Relaxed structures: BaZrO3

In BaZrO3, one Zr atom in 8 was replaced by Mg or Te. All runs used one cell of 40 atoms, in which the atoms and the lattice relaxed.

Mg substituting for Zr in BaZrO3 (I4/mcm), 1 in 8, spin-polarized, relaxed in PBEsol:
{"group": "I4/m", "cell": {"a": 8.344, "c": 16.716}, "sites": [["Ba", "16i", 0.2427, 0.7569, 0.1219], ["Mg", "2a", 0, 0, 0], ["O", "4e", 0, 0, 0.1265], ["O", "4e", 0, 0, 0.3755], ["O", "8g", 0, 0.5, 0.1253], ["O", "8h", 0.0055, 0.7478, 0], ["O", "8h", 0.0065, 0.7502, 0.5], ["O", "16i", 0.0162, 0.2504, 0.2491], ["Zr", "2b", 0, 0, 0.5], ["Zr", "4c", 0, 0.5, 0], ["Zr", "4d", 0, 0.5, 0.25], ["Zr", "4e", 0, 0, 0.2506]]}

Te substituting for Zr in BaZrO3 (I4/mcm), 1 in 8, relaxed in PBEsol:
{"group": "I4/m", "cell": {"a": 8.36, "c": 16.839}, "sites": [["Ba", "16i", 0.2488, 0.7503, 0.374], ["O", "4e", 0, 0, 0.1285], ["O", "4e", 0, 0, 0.3756], ["O", "8g", 0, 0.5, 0.1251], ["O", "8h", 0.0327, 0.7503, 0.5], ["O", "8h", 0.0365, 0.7444, 0], ["O", "16i", 0.022, 0.2501, 0.2515], ["Te", "2a", 0, 0, 0], ["Zr", "2b", 0, 0, 0.5], ["Zr", "4c", 0, 0.5, 0], ["Zr", "4d", 0, 0.5, 0.25], ["Zr", "4e", 0, 0, 0.2515]]}

Te substituting for Zr in BaZrO3 (I4/mcm), 1 in 8, relaxed in HSE06 (doubtful):
{"group": "I4/m", "cell": {"a": 8.399, "c": 16.85}, "sites": [["Ba", "16i", 0.2493, 0.7504, 0.3743], ["O", "4e", 0, 0, 0.1282], ["O", "4e", 0, 0, 0.3756], ["O", "8g", 0, 0.5, 0.1252], ["O", "8h", 0.0227, 0.7503, 0.5], ["O", "8h", 0.0251, 0.7451, 0], ["O", "16i", 0.013, 0.2501, 0.2513], ["Te", "2a", 0, 0, 0], ["Zr", "2b", 0, 0, 0.5], ["Zr", "4c", 0, 0.5, 0], ["Zr", "4d", 0, 0.5, 0.25], ["Zr", "4e", 0, 0, 0.2515]]}

Te substituting for Zr in BaZrO3 (I4/mcm), 1 in 8, relaxed in CAM-B3LYP (doubtful):
{"group": "I4/m", "cell": {"a": 8.43, "c": 16.891}, "sites": [["Ba", "16i", 0.2493, 0.7504, 0.3744], ["O", "4e", 0, 0, 0.1281], ["O", "4e", 0, 0, 0.3755], ["O", "8g", 0, 0.5, 0.1252], ["O", "8h", 0.0182, 0.7503, 0.5], ["O", "8h", 0.0199, 0.7453, 0], ["O", "16i", 0.0095, 0.2501, 0.2512], ["Te", "2a", 0, 0, 0], ["Zr", "2b", 0, 0, 0.5], ["Zr", "4c", 0, 0.5, 0], ["Zr", "4d", 0, 0.5, 0.25], ["Zr", "4e", 0, 0, 0.2514]]}
